Relaxed structures: SmInTeSe

In SmInTeSe, every Sm atom was replaced by Y, La or Bi. Each began in the structure of SmInTeSe, and the atoms and the lattice relaxed within its symmetry.

SmInTeSe (R3m), spin-polarized, relaxed in PBEsol (VASP):
{"group": "R3m", "cell": {"a": 4.315, "c": 22.303}, "sites": [["In", "3a", 0, 0, 0.0025], ["Se", "3a", 0, 0, 0.7577], ["Sm", "3a", 0, 0, 0.4929], ["Te", "3a", 0, 0, 0.2469]]}

YInTeSe (R3m), relaxed in PBEsol (VASP):
{"group": "R3m", "cell": {"a": 4.191, "c": 23.338}, "sites": [["In", "3a", 0, 0, 0.002], ["Se", "3a", 0, 0, 0.7627], ["Te", "3a", 0, 0, 0.2412], ["Y", "3a", 0, 0, 0.4941]]}

BiInTeSe (R3m), relaxed in PBEsol (VASP):
{"group": "R3m", "cell": {"a": 4.362, "c": 21.629}, "sites": [["Bi", "3a", 0, 0, 0.5046], ["In", "3a", 0, 0, 0.9915], ["Se", "3a", 0, 0, 0.2496], ["Te", "3a", 0, 0, 0.7543]]}

LaInTeSe (R3m), held on the lattice of SmInTeSe, relaxed in PBEsol (VASP):
{"group": "R3m", "cell": {"a": 4.315, "c": 22.306}, "sites": [["In", "3a", 0, 0, 0.9974], ["La", "3a", 0, 0, 0.5068], ["Se", "3a", 0, 0, 0.2429], ["Te", "3a", 0, 0, 0.7529]]}
